Relaxed structures: In3Ga2P5

In In3Ga2P5, every P atom was replaced by As or Sb. Each began in the structure of In3Ga2P5, and the atoms and the lattice relaxed within its symmetry.

In3Ga2Sb5 (C2), relaxed in r2SCAN (VASP):
{"group": "C2", "cell": {"a": 14.241, "b": 6.389, "c": 10.075, "beta": 134.79}, "sites": [["Ga", "4c", 0.199, 0.7012, 0.0952], ["In", "2b", 0, 0.6991, 0.5], ["In", "4c", 0.0963, 0.1999, 0.2929], ["Sb", "2a", 0, 0.4778, 0], ["Sb", "4c", 0.1129, 0.9505, 0.8154], ["Sb", "4c", 0.2048, 0.435, 0.6127]]}

In3Ga2As5 (C2), held on the lattice of In3Ga2P5, relaxed in r2SCAN (VASP):
{"group": "C2", "cell": {"a": 12.738, "b": 5.724, "c": 9.015, "beta": 134.69}, "sites": [["As", "2a", 0, 0.4841, 0], ["As", "4c", 0.1152, 0.9502, 0.8183], ["As", "4c", 0.2051, 0.4316, 0.6138], ["Ga", "4c", 0.1995, 0.7011, 0.0953], ["In", "2b", 0, 0.7005, 0.5], ["In", "4c", 0.0957, 0.1998, 0.2905]]}

In3Ga2As5 (C2), held on the lattice of In3Ga2P5, relaxed in PBEsol (VASP):
{"group": "C2", "cell": {"a": 12.695, "b": 5.703, "c": 8.984, "beta": 134.72}, "sites": [["As", "2a", 0, 0.4848, 0], ["As", "4c", 0.1147, 0.9505, 0.8179], ["As", "4c", 0.2047, 0.4311, 0.6131], ["Ga", "4c", 0.1998, 0.7011, 0.0952], ["In", "2b", 0, 0.7006, 0.5], ["In", "4c", 0.0958, 0.1996, 0.2899]]}
